Computed properties of Pb5SnS5Te (P3m1)

The starting structure is that of PbS (Cmc2_1), with 1/6 of the Pb replaced by Sn and 1/6 of the S replaced by Te in one ordered arrangement.

Structure relaxed by r2SCAN+rVV10 in the program VASP. Also run on that structure: the hybrid HSE06 (VASP) and LDA (GPAW). Relaxed separately: rev-vdW-DF2 (VASP).

Computing times, on virtual CPUs of a shared Intel Xeon server
Method | k-points | One run
r2SCAN+rVV10 (VASP) | 8×8×1 | not given
rev-vdW-DF2 (VASP) | 8×8×1 | not given
LDA (GPAW) | 8×8×1 | 2.5 min on 2 CPUs
OFR2 (VASP) | 8×8×1 | not given
HSE06 (VASP) | 5×5×1 | not given
HSE03 (VASP) | 5×5×1 | not given
One run is the wall time to compute the 12-atom cell from scratch, at fixed geometry with those k-points, plus any analysis of its bands, orbitals and charges, which differs between methods.

Spin-orbit coupling is left out of the properties listed below, though the crystal holds Pb and Te. The formation energy's elemental references include the S8 molecule. The density of states is a broadened average over interpolated bands, and can be 20% or more from the value at the Fermi level itself.

The crystal is trigonal (P3m1). Its primitive cell in POSCAR format:
Pb5SnS5Te
1.0
-2.0675 -3.5811 0
4.1351 0 0
0 0 22.8691
S Sn Te Pb
5 1 1 5
Direct
0.6667 0.3333 0.0884
0.3333 0.6667 0.2517
0.6667 0.3333 0.4152
0.6667 0.3333 0.7621
0.3333 0.6667 0.9252
0 0 0.5066
0.3333 0.6667 0.5868
0 0 0.1842
0 0 0.0211
0 0 0.3475
0 0 0.8578
0 0 0.6949

Band gap (eV): r2SCAN+rVV10 gives 0.20, HSE06 gives 0.38, rev-vdW-DF2 gives 0.03, LDA gives 0.00
Formation energy (eV/atom): r2SCAN+rVV10 gives −0.571, rev-vdW-DF2 gives −0.530
Volume per atom (Å³): r2SCAN+rVV10 gives 28.22, rev-vdW-DF2 gives 28.15
Density of states within 0.4 eV of E_F (states/eV per atom): LDA gives 0.07